Relaxed structures: CoSi

One point defect at a time was put into CoSi: Co vacancy; O interstitial; N interstitial. The perfect cell has 32 atoms. Its lattice was held, and the atoms relaxed.

A neutral N interstitial in CoSi (P213), 32-atom cell, relaxed in PBEsol (VASP):
33
Lattice="4.3867 4.3867 4.3867 -4.3867 4.3867 -4.3867 -4.3867 -4.3867 4.3867" pbc="T T T"
Co -2.819 3.755 -1.598
Si -3.653 1.549 -1.545
Co -1.419 5.965 -0.9
Si -5.076 3.68 -0.757
Co -1.534 1.571 -0.691
Co -5.91 1.541 -0.645
Co -8.13 0.633 0.608
Co -3.733 0.712 0.585
Si -2.859 2.904 0.645
N -2.171 5.93 0.73
Si -5.881 0.665 1.429
Co -0.62 7.22 1.447
Si -1.495 0.683 1.454
Co -0.635 2.834 1.485
Co -5.016 2.851 1.498
Si -1.252 4.929 1.745
Co -2.831 -0.633 2.804
Si -3.642 1.513 2.803
Si 0.675 1.494 2.806
Co -2.827 3.728 2.823
Co 1.539 3.713 2.823
Si -5.054 -0.664 3.649
Co -1.544 1.542 3.691
Si -0.667 3.63 3.732
Si -2.86 -1.517 5.038
Co -3.69 0.634 4.986
Co 0.555 0.574 4.962
Si -2.864 2.876 5.026
Si 1.422 3.049 5.032
Si -1.52 0.682 5.86
Co -0.645 2.824 5.92
Si 0.692 1.507 7.264
Si -0.667 -0.633 7.997
